Crystal record: Ti4MoWC4 (Pm)

This crystal was modelled from Ti2WC2 (R3m; itself made from Ta2VC2 by substitution) by replacing 50% of the W by Mo in an ordered pattern.

Structure relaxed by r2SCAN in our DFT code. Relaxed separately: the hybrid HSE06 (our DFT code) and PBEsol (our DFT code).

Computing times, on virtual CPUs of a shared AMD EPYC server
Method | k-points | One run
r2SCAN (our DFT code) | 11×7×5 | 2 min on 1 CPU
PBEsol (our DFT code) | 11×7×5 | 78 s on 1 CPU
TPSS (VASP) | 11×7×5 | not given
TM (VASP) | 11×7×5 | not given
HSE06 (our DFT code) | 10×7×5 | 2.4 min on 6 CPUs
RPA@r2SCAN (VASP) | n/a | not given
One run is the wall time to compute the 10-atom cell from scratch, at fixed geometry with those k-points, plus any analysis of its bands, orbitals and charges, which differs between methods. The RPA's time for a cell covers about twenty starts of its program, on the primitive cell and several k-meshes, which count as one run.

The formation energy's elemental references include diamond-cubic C. HSE06 tends to make a metal's bands too wide and its moments too large, so a GGA is often nearer to measurement. The density of states is a broadened average over interpolated bands, and can be 20% or more from the value at the Fermi level itself.

The crystal is monoclinic, Pm (No. 6), with a = 5.261 Å, b = 3.038 Å, c = 7.476 Å, β = 103.6°. Its sites are C 1a (0.393, 0, 0.176), 1b (0.891, 1/2, 0.176), 1a (0.607, 0, 0.822), 1b (0.107, 1/2, 0.822); Ti 1a (0.001, 0, 0.002), 1b (0.500, 1/2, 0.000), 1b (0.722, 1/2, 0.665), 1a (0.221, 0, 0.665); Mo 1b (0.280, 1/2, 0.336); W 1a (0.779, 0, 0.336).

At 0 K, r2SCAN finds no imaginary vibration at the zone centre. The RPA's numerical error is about 5 meV per atom in a crystal with a clear gap and 15 in one without, or at times three times that, so it doesn't resolve smaller differences. Between two structures, the frozen 4f shell of W can add up to 5 meV per atom for each 1% by which their volumes differ. In RPA@r2SCAN (VASP), at the r2SCAN geometry, this crystal's formation energy from the elements is −0.667 eV/atom, and its energy of mixing from Ti2WC2 and Ti2MoC2 in the R3m structure is −4.1 meV/atom.

Property | r2SCAN | HSE06 | PBEsol
Formation energy (eV/atom) | −0.767 | −0.766 | −0.697
Volume per atom (Å³) | 11.61 | 11.43 | 11.38
Bulk modulus (GPa) | n/a | n/a | 243
Density of states within 0.4 eV of E_F (states/eV per atom) | 0.33 | 0.20 | 0.45
Shear modulus (GPa) | n/a | n/a | 130
Debye temperature from elasticity (K) | n/a | n/a | 610

It has no band gap in r2SCAN, and the states at the Fermi level are mainly Ti d, Mo d and W d. It has none in HSE06 either. The machine-learned potential SevenNet-l3i5 disagrees on the shear modulus, giving 97 GPa.